Relaxed structures: Al2Pb

In Al2Pb, every Pb atom was replaced by Cd or Sn. Each began in the structure of Al2Pb, and the atoms and the lattice relaxed within its symmetry.

Al2Cd (I4/mmm), relaxed in PBE (ABINIT):
{"group": "I4/mmm", "cell": {"a": 3.035, "c": 12.317}, "sites": [["Al", "4e", 0, 0, 0.1758], ["Cd", "2b", 0, 0, 0.5]]}

Al2Sn (I4/mmm), held on the lattice of Al2Pb, relaxed in PBE (ABINIT):
{"group": "I4/mmm", "cell": {"a": 3.244, "c": 12.886}, "sites": [["Al", "4e", 0, 0, 0.1817], ["Sn", "2b", 0, 0, 0.5]]}
